Relaxed structures: Ga3AlAs2Sb2

In Ga3AlAs2Sb2, every As atom was replaced by N or P. Each began in the structure of Ga3AlAs2Sb2, and the atoms and the lattice relaxed within its symmetry.

Ga3AlP2Sb2 (Pmm2), held on the lattice of Ga3AlAs2Sb2, relaxed in PBEsol (VASP):
{"group": "Pmm2", "cell": {"a": 4.177, "b": 4.178, "c": 11.783}, "sites": [["Al", "1a", 0, 0, 0.014], ["Ga", "1a", 0, 0, 0.5129], ["Ga", "1d", 0.5, 0.5, 0.2378], ["Ga", "1d", 0.5, 0.5, 0.7365], ["P", "1c", 0.5, 0, 0.125], ["P", "1c", 0.5, 0, 0.6246], ["Sb", "1b", 0, 0.5, 0.3753], ["Sb", "1b", 0, 0.5, 0.874]]}
